Relaxed structures: CaPtZn3

The outermost plane of Ca on both faces of a (110) film of CaPtZn3 was replaced by Li, Ba or La. The film has 20 atoms in its cell. They relaxed, at the in-plane lattice that an earlier step gave it.

A (110) film of CaPtZn3, about 10 Å thick ({112} on the underlying tetragonal axes), relaxed in PBEsol:
20
Lattice="5.7006 0 0 0 6.2351 0 0 0 21.873" pbc="T T F"
Pt 4.275 4.984 6.833
Zn 0.104 0.694 7.132
Zn 2.746 0.694 7.132
Ca 1.425 3.872 7.196
Zn 4.275 2.629 7.464
Zn 1.425 0.016 9.211
Zn 2.882 2.07 9.606
Zn 5.669 2.07 9.606
Ca 4.275 5.046 9.628
Pt 1.425 4.046 10.267
Pt 4.275 1.323 11.606
Ca 1.425 0.322 12.245
Zn 0.032 3.299 12.267
Zn 2.819 3.299 12.267
Zn 4.275 5.353 12.662
Zn 1.425 2.74 14.409
Ca 4.275 1.496 14.677
Zn 2.955 4.674 14.741
Zn 5.596 4.674 14.741
Pt 1.425 0.384 15.04

A (110) film of CaPtZn3, about 10 Å thick ({112} on the underlying tetragonal axes), with Li for the outermost Ca, relaxed in PBEsol:
20
Lattice="5.7006 0 0 0 6.2351 0 0 0 21.2093" pbc="T T F"
Zn 0.17 1.235 6.651
Zn 2.68 1.235 6.651
Zn 4.275 3.192 7.108
Li 1.425 3.678 7.083
Pt 4.275 5.642 7.138
Zn 1.425 5.915 8.355
Zn 2.927 1.983 9.189
Zn 5.624 1.983 9.189
Ca 4.275 5.029 9.75
Pt 1.425 3.933 9.908
Pt 4.275 1.435 11.301
Ca 1.425 0.34 11.459
Zn 0.077 3.386 12.02
Zn 2.774 3.386 12.02
Zn 4.275 5.688 12.854
Li 4.275 1.69 14.126
Zn 1.425 2.176 14.101
Pt 1.425 5.962 14.071
Zn 3.02 4.133 14.558
Zn 5.531 4.133 14.558

A (110) film of CaPtZn3, about 10 Å thick ({112} on the underlying tetragonal axes), with Ba for the outermost Ca, relaxed in PBEsol:
20
Lattice="5.7006 0 0 0 6.2351 0 0 0 21.2093" pbc="T T F"
Ba 1.425 3.864 6.102
Pt 4.275 5.011 6.523
Zn 0.113 0.724 6.781
Zn 2.738 0.724 6.781
Zn 4.275 2.644 7.19
Zn 1.425 6.024 8.776
Zn 0.049 1.978 9.188
Zn 2.801 1.978 9.188
Ca 4.275 4.963 9.39
Pt 1.425 3.938 10.034
Pt 4.275 1.43 11.175
Ca 1.425 0.406 11.819
Zn 2.9 3.39 12.021
Zn 5.651 3.39 12.021
Zn 4.275 5.58 12.434
Zn 1.425 2.724 14.019
Zn 2.963 4.644 14.429
Zn 5.588 4.644 14.429
Pt 1.425 0.357 14.687
Ba 4.275 1.504 15.107

A (110) film of CaPtZn3, about 10 Å thick ({112} on the underlying tetragonal axes), with La for the outermost Ca, relaxed in PBEsol:
20
Lattice="5.7006 0 0 0 6.2351 0 0 0 21.2093" pbc="T T F"
La 1.425 2.288 6.728
Zn 0.126 5.116 6.816
Zn 2.724 5.116 6.816
Zn 4.275 0.801 7.242
Pt 4.275 3.246 7.51
Zn 1.425 0.016 8.662
Zn 3.018 1.933 9.473
Zn 5.533 1.933 9.473
Pt 1.425 3.92 9.488
Ca 4.275 5.117 9.641
Ca 1.425 0.251 11.568
Pt 4.275 1.449 11.721
Zn 0.168 3.435 11.736
Zn 2.683 3.435 11.736
Zn 4.275 5.352 12.547
Pt 1.425 2.122 13.699
Zn 1.425 4.567 13.967
Zn 2.976 0.252 14.393
Zn 5.575 0.252 14.393
La 4.275 3.08 14.481
